Relaxed structures: BeCl2

In BeCl2, a fraction x of the Cl atoms was replaced by Br. Every composition used one cell of 6 atoms with 4 of these sites, and the atoms and the lattice relaxed.

Be2BrCl3 (Cm), relaxed in r2SCAN+D3(BJ) (VASP):
{"group": "Cm", "cell": {"a": 11.195, "b": 5.277, "c": 5.255, "beta": 117.26}, "sites": [["Be", "4b", 0.0019, 0.2462, 0.0058], ["Br", "2a", 0.3778, 0, 0.6537], ["Cl", "2a", 0.1115, 0.5, 0.3138], ["Cl", "2a", 0.1129, 0, 0.9061], ["Cl", "2a", 0.394, 0.5, 0.1147]]}

Be2BrCl3 (Cm), relaxed in rev-vdW-DF2 (VASP):
{"group": "Cm", "cell": {"a": 11.162, "b": 5.297, "c": 5.232, "beta": 117.21}, "sites": [["Be", "4b", 0.0019, 0.2462, 0.0059], ["Br", "2a", 0.377, 0, 0.651], ["Cl", "2a", 0.1123, 0.5, 0.3164], ["Cl", "2a", 0.1136, 0, 0.905], ["Cl", "2a", 0.3933, 0.5, 0.1157]]}

BeBrCl (Ima2), relaxed in r2SCAN+D3(BJ) (VASP):
{"group": "Ima2", "cell": {"a": 5.358, "b": 5.409, "c": 10.033}, "sites": [["Be", "4a", 0, 0, 0.2538], ["Br", "4b", 0.25, 0.2302, 0.1337], ["Cl", "4b", 0.25, 0.6953, 0.8625]]}

BeBrCl (Ima2), relaxed in rev-vdW-DF2 (VASP):
{"group": "Ima2", "cell": {"a": 5.376, "b": 5.372, "c": 9.995}, "sites": [["Be", "4a", 0, 0, 0.2539], ["Br", "4b", 0.25, 0.7325, 0.6327], ["Cl", "4b", 0.25, 0.1978, 0.3634]]}

Be2Br3Cl (Cm), relaxed in r2SCAN+D3(BJ) (VASP):
{"group": "Cm", "cell": {"a": 11.642, "b": 5.441, "c": 5.439, "beta": 117.73}, "sites": [["Be", "4b", 0.0018, 0.2543, 0.0056], ["Br", "2a", 0.1209, 0, 0.909], ["Br", "2a", 0.384, 0, 0.6606], ["Br", "2a", 0.3857, 0.5, 0.1113], ["Cl", "2a", 0.1058, 0.5, 0.3078]]}

Be2Br3Cl (Cm), relaxed in rev-vdW-DF2 (VASP):
{"group": "Cm", "cell": {"a": 11.573, "b": 5.456, "c": 5.391, "beta": 117.69}, "sites": [["Be", "4b", 0.0019, 0.2543, 0.006], ["Br", "2a", 0.122, 0, 0.9071], ["Br", "2a", 0.3829, 0, 0.6563], ["Br", "2a", 0.3843, 0.5, 0.1125], ["Cl", "2a", 0.107, 0.5, 0.3122]]}
